Relaxed structures: PdCu

In PdCu, a fraction x of the Cu atoms was replaced by Ag. Every composition used one cell of 6 atoms with 3 of these sites, and the atoms and the lattice relaxed.

PdCu (R-3m), relaxed in r2SCAN (our DFT code):
{"group": "R-3m", "cell": {"a": 4.214, "c": 5.16}, "sites": [["Cu", "3b", 0, 0, 0.5], ["Pd", "3a", 0, 0, 0]]}

PdCu (R-3m), relaxed in MS-B86bl (VASP):
{"group": "R-3m", "cell": {"a": 4.204, "c": 5.148}, "sites": [["Cu", "3b", 0, 0, 0.5], ["Pd", "3a", 0, 0, 0]]}

PdCu (R-3m), relaxed in HISS (our DFT code):
{"group": "R-3m", "cell": {"a": 4.247, "c": 5.189}, "sites": [["Cu", "3b", 0, 0, 0.5], ["Pd", "3a", 0, 0, 0]]}

PdCu (R-3m), relaxed in HSE06 (our DFT code):
{"group": "R-3m", "cell": {"a": 4.247, "c": 5.19}, "sites": [["Cu", "3b", 0, 0, 0.5], ["Pd", "3a", 0, 0, 0]]}

PdCu (started in R-3m), relaxed in LDA (SIESTA):
{"group": "Pm-3m", "cell": {"a": 2.928}, "sites": [["Cu", "1b", 0.5, 0.5, 0.5], ["Pd", "1a", 0, 0, 0]]}

Pd3Cu2Ag (P-3m1), relaxed in r2SCAN (our DFT code):
{"group": "P-3m1", "cell": {"a": 4.308, "c": 5.325}, "sites": [["Ag", "1b", 0, 0, 0.5], ["Cu", "2d", "1/3", "2/3", 0.1825], ["Pd", "1a", 0, 0, 0], ["Pd", "2d", "1/3", "2/3", 0.6974]]}

Pd3Cu2Ag (P-3m1), relaxed in PBEsol (our DFT code):
{"group": "P-3m1", "cell": {"a": 4.278, "c": 5.277}, "sites": [["Ag", "1a", 0, 0, 0], ["Cu", "2d", "1/3", "2/3", 0.3172], ["Pd", "1b", 0, 0, 0.5], ["Pd", "2d", "1/3", "2/3", 0.804]]}

Pd3Cu2Ag (P-3m1), relaxed in MS-B86bl (VASP):
{"group": "P-3m1", "cell": {"a": 4.3, "c": 5.304}, "sites": [["Ag", "1a", 0, 0, 0], ["Cu", "2d", "1/3", "2/3", 0.3171], ["Pd", "1b", 0, 0, 0.5], ["Pd", "2d", "1/3", "2/3", 0.8032]]}

Pd3Cu2Ag (P-3m1), relaxed in HISS (our DFT code):
{"group": "P-3m1", "cell": {"a": 4.342, "c": 5.343}, "sites": [["Ag", "1a", 0, 0, 0], ["Cu", "2d", "1/3", "2/3", 0.3195], ["Pd", "1b", 0, 0, 0.5], ["Pd", "2d", "1/3", "2/3", 0.8067]]}

Pd3Cu2Ag (P-3m1), relaxed in HSE06 (our DFT code):
{"group": "P-3m1", "cell": {"a": 4.341, "c": 5.343}, "sites": [["Ag", "1a", 0, 0, 0], ["Cu", "2d", "1/3", "2/3", 0.3187], ["Pd", "1b", 0, 0, 0.5], ["Pd", "2d", "1/3", "2/3", 0.8057]]}

Pd3Cu2Ag (P-3m1), relaxed in LDA (SIESTA):
{"group": "P-3m1", "cell": {"a": 4.232, "c": 5.224}, "sites": [["Ag", "1b", 0, 0, 0.5], ["Cu", "2d", "1/3", "2/3", 0.183], ["Pd", "1a", 0, 0, 0], ["Pd", "2d", "1/3", "2/3", 0.6978]]}

Pd3CuAg2 (P-3m1), relaxed in PBEsol (our DFT code):
{"group": "P-3m1", "cell": {"a": 4.371, "c": 5.376}, "sites": [["Ag", "2d", "1/3", "2/3", 0.8411], ["Cu", "1b", 0, 0, 0.5], ["Pd", "1a", 0, 0, 0], ["Pd", "2d", "1/3", "2/3", 0.35]]}

Pd3CuAg2 (P-3m1), relaxed in HISS (our DFT code):
{"group": "P-3m1", "cell": {"a": 4.442, "c": 5.449}, "sites": [["Ag", "2d", "1/3", "2/3", 0.8403], ["Cu", "1b", 0, 0, 0.5], ["Pd", "1a", 0, 0, 0], ["Pd", "2d", "1/3", "2/3", 0.3486]]}

Pd3CuAg2 (P-3m1), relaxed in HSE06 (our DFT code):
{"group": "P-3m1", "cell": {"a": 4.439, "c": 5.448}, "sites": [["Ag", "2d", "1/3", "2/3", 0.8406], ["Cu", "1b", 0, 0, 0.5], ["Pd", "1a", 0, 0, 0], ["Pd", "2d", "1/3", "2/3", 0.3491]]}

PdAg (R-3m), relaxed in r2SCAN (our DFT code):
{"group": "R-3m", "cell": {"a": 4.502, "c": 5.518}, "sites": [["Ag", "3b", 0, 0, 0.5], ["Pd", "3a", 0, 0, 0]]}

PdAg (R-3m), relaxed in PBEsol (our DFT code):
{"group": "R-3m", "cell": {"a": 4.456, "c": 5.456}, "sites": [["Ag", "3b", 0, 0, 0.5], ["Pd", "3a", 0, 0, 0]]}

PdAg (started in R-3m), relaxed in MS-B86bl (VASP):
{"group": "Pm-3m", "cell": {"a": 3.175}, "sites": [["Ag", "1b", 0.5, 0.5, 0.5], ["Pd", "1a", 0, 0, 0]]}

PdAg (R-3m), relaxed in HISS (our DFT code):
{"group": "R-3m", "cell": {"a": 4.531, "c": 5.535}, "sites": [["Ag", "3b", 0, 0, 0.5], ["Pd", "3a", 0, 0, 0]]}

PdAg (R-3m), relaxed in HSE06 (our DFT code):
{"group": "R-3m", "cell": {"a": 4.527, "c": 5.532}, "sites": [["Ag", "3b", 0, 0, 0.5], ["Pd", "3a", 0, 0, 0]]}

PdAg (R-3m), relaxed in LDA (SIESTA):
{"group": "R-3m", "cell": {"a": 4.413, "c": 5.402}, "sites": [["Ag", "3b", 0, 0, 0.5], ["Pd", "3a", 0, 0, 0]]}
